Relaxed structures: In3AlAs4

In In3AlAs4, every As atom was replaced by N, P or Sb. Each began in the structure of In3AlAs4, and the atoms and the lattice relaxed within its symmetry.

In3AlAs4 (R3m), relaxed in HSE06 (our DFT code):
{"group": "R3m", "cell": {"a": 4.242, "c": 41.625}, "sites": [["Al", "3a", 0, 0, 0.5625], ["As", "3a", 0, 0, 0.2464], ["As", "3a", 0, 0, 0.5035], ["As", "3a", 0, 0, 0.7513], ["As", "3a", 0, 0, 0.9991], ["In", "3a", 0, 0, 0.0625], ["In", "3a", 0, 0, 0.3101], ["In", "3a", 0, 0, 0.8146]]}

In3AlAs4 (R3m), relaxed in MS-PBEl (VASP):
{"group": "R3m", "cell": {"a": 4.263, "c": 41.907}, "sites": [["Al", "3a", 0, 0, 0.4375], ["As", "3a", 0, 0, 0.0009], ["As", "3a", 0, 0, 0.2487], ["As", "3a", 0, 0, 0.4964], ["As", "3a", 0, 0, 0.7536], ["In", "3a", 0, 0, 0.1855], ["In", "3a", 0, 0, 0.6899], ["In", "3a", 0, 0, 0.9377]]}

In3AlN4 (R3m), relaxed in HSE06 (our DFT code):
{"group": "R3m", "cell": {"a": 3.413, "c": 33.707}, "sites": [["Al", "3a", 0, 0, 0.5613], ["In", "3a", 0, 0, 0.0625], ["In", "3a", 0, 0, 0.3085], ["In", "3a", 0, 0, 0.8162], ["N", "3a", 0, 0, 0.2439], ["N", "3a", 0, 0, 0.5062], ["N", "3a", 0, 0, 0.7526], ["N", "3a", 0, 0, 0.9989]]}

In3AlN4 (R3m), relaxed in MS-PBEl (VASP):
{"group": "R3m", "cell": {"a": 3.44, "c": 34.07}, "sites": [["Al", "3a", 0, 0, 0.5615], ["In", "3a", 0, 0, 0.0623], ["In", "3a", 0, 0, 0.3083], ["In", "3a", 0, 0, 0.8162], ["N", "3a", 0, 0, 0.2435], ["N", "3a", 0, 0, 0.5066], ["N", "3a", 0, 0, 0.7528], ["N", "3a", 0, 0, 0.9989]]}

In3AlN4 (R3m), relaxed in LDA (CP2K):
{"group": "R3m", "cell": {"a": 3.397, "c": 33.587}, "sites": [["Al", "3a", 0, 0, 0.4385], ["In", "3a", 0, 0, 0.1838], ["In", "3a", 0, 0, 0.6917], ["In", "3a", 0, 0, 0.9376], ["N", "3a", 0, 0, 0.0011], ["N", "3a", 0, 0, 0.2473], ["N", "3a", 0, 0, 0.4935], ["N", "3a", 0, 0, 0.7564]]}

In3AlP4 (R3m), relaxed in HSE06 (our DFT code):
{"group": "R3m", "cell": {"a": 4.096, "c": 40.192}, "sites": [["Al", "3a", 0, 0, 0.5624], ["In", "3a", 0, 0, 0.0625], ["In", "3a", 0, 0, 0.31], ["In", "3a", 0, 0, 0.8148], ["P", "3a", 0, 0, 0.2462], ["P", "3a", 0, 0, 0.5037], ["P", "3a", 0, 0, 0.7514], ["P", "3a", 0, 0, 0.9991]]}

In3AlP4 (R3m), relaxed in MS-PBEl (VASP):
{"group": "R3m", "cell": {"a": 4.12, "c": 40.419}, "sites": [["Al", "3a", 0, 0, 0.5623], ["In", "3a", 0, 0, 0.0626], ["In", "3a", 0, 0, 0.3099], ["In", "3a", 0, 0, 0.8149], ["P", "3a", 0, 0, 0.246], ["P", "3a", 0, 0, 0.5037], ["P", "3a", 0, 0, 0.7515], ["P", "3a", 0, 0, 0.9991]]}

In3AlP4 (R3m), relaxed in LDA (CP2K):
{"group": "R3m", "cell": {"a": 4.056, "c": 39.775}, "sites": [["Al", "3a", 0, 0, 0.5626], ["In", "3a", 0, 0, 0.0624], ["In", "3a", 0, 0, 0.31], ["In", "3a", 0, 0, 0.8147], ["P", "3a", 0, 0, 0.2461], ["P", "3a", 0, 0, 0.5038], ["P", "3a", 0, 0, 0.7514], ["P", "3a", 0, 0, 0.9991]]}

In3AlSb4 (R3m), relaxed in HSE06 (our DFT code):
{"group": "R3m", "cell": {"a": 4.561, "c": 44.733}, "sites": [["Al", "3a", 0, 0, 0.4374], ["In", "3a", 0, 0, 0.1858], ["In", "3a", 0, 0, 0.6895], ["In", "3a", 0, 0, 0.9376], ["Sb", "3a", 0, 0, 0.0008], ["Sb", "3a", 0, 0, 0.2489], ["Sb", "3a", 0, 0, 0.4971], ["Sb", "3a", 0, 0, 0.753]]}

In3AlSb4 (R3m), relaxed in MS-PBEl (VASP):
{"group": "R3m", "cell": {"a": 4.583, "c": 44.897}, "sites": [["Al", "3a", 0, 0, 0.4374], ["In", "3a", 0, 0, 0.1859], ["In", "3a", 0, 0, 0.6893], ["In", "3a", 0, 0, 0.9375], ["Sb", "3a", 0, 0, 0.0007], ["Sb", "3a", 0, 0, 0.249], ["Sb", "3a", 0, 0, 0.4973], ["Sb", "3a", 0, 0, 0.7528]]}

In3AlSb4 (R3m), relaxed in LDA (CP2K):
{"group": "R3m", "cell": {"a": 4.506, "c": 44.134}, "sites": [["Al", "3a", 0, 0, 0.5627], ["In", "3a", 0, 0, 0.0625], ["In", "3a", 0, 0, 0.3106], ["In", "3a", 0, 0, 0.8142], ["Sb", "3a", 0, 0, 0.247], ["Sb", "3a", 0, 0, 0.5029], ["Sb", "3a", 0, 0, 0.751], ["Sb", "3a", 0, 0, 0.9992]]}

In3AlP4 (R3m), held on the lattice of In3AlAs4, relaxed in HSE06 (our DFT code):
{"group": "R3m", "cell": {"a": 4.242, "c": 41.625}, "sites": [["Al", "3a", 0, 0, 0.5619], ["In", "3a", 0, 0, 0.0626], ["In", "3a", 0, 0, 0.3103], ["In", "3a", 0, 0, 0.8148], ["P", "3a", 0, 0, 0.2464], ["P", "3a", 0, 0, 0.5035], ["P", "3a", 0, 0, 0.7513], ["P", "3a", 0, 0, 0.9991]]}

In3AlP4 (R3m), held on the lattice of In3AlAs4, relaxed in MS-PBEl (VASP):
{"group": "R3m", "cell": {"a": 4.263, "c": 41.91}, "sites": [["Al", "3a", 0, 0, 0.438], ["In", "3a", 0, 0, 0.1852], ["In", "3a", 0, 0, 0.6898], ["In", "3a", 0, 0, 0.9375], ["P", "3a", 0, 0, 0.0009], ["P", "3a", 0, 0, 0.2486], ["P", "3a", 0, 0, 0.4963], ["P", "3a", 0, 0, 0.7536]]}

In3AlP4 (R3m), held on the lattice of In3AlAs4, relaxed in LDA (CP2K):
{"group": "R3m", "cell": {"a": 4.202, "c": 41.188}, "sites": [["Al", "3a", 0, 0, 0.4379], ["In", "3a", 0, 0, 0.1853], ["In", "3a", 0, 0, 0.6897], ["In", "3a", 0, 0, 0.9374], ["P", "3a", 0, 0, 0.0009], ["P", "3a", 0, 0, 0.2487], ["P", "3a", 0, 0, 0.4965], ["P", "3a", 0, 0, 0.7536]]}
